Relaxed structures: Ni3Fe

One point defect at a time was put into Ni3Fe: Ni vacancy; H interstitial. The perfect cell has 32 atoms. Its lattice was held, and the atoms relaxed.

A neutral Ni vacancy in Ni3Fe (Pm-3m), 32-atom cell, spin-polarized, relaxed in PBE (VASP):
{"group": "P4/mmm", "cell": {"a": 7.085, "c": 7.085}, "sites": [["Fe", "4j", 0.2438, 0.2438, 0], ["Fe", "4k", 0.2505, 0.2505, 0.5], ["Ni", "1b", 0, 0, 0.5], ["Ni", "1c", 0.5, 0.5, 0], ["Ni", "1d", 0.5, 0.5, 0.5], ["Ni", "2e", 0, 0.5, 0.5], ["Ni", "2f", 0, 0.5, 0], ["Ni", "8s", 0, 0.2487, 0.2493], ["Ni", "8t", 0.2495, 0.5, 0.2486]]}
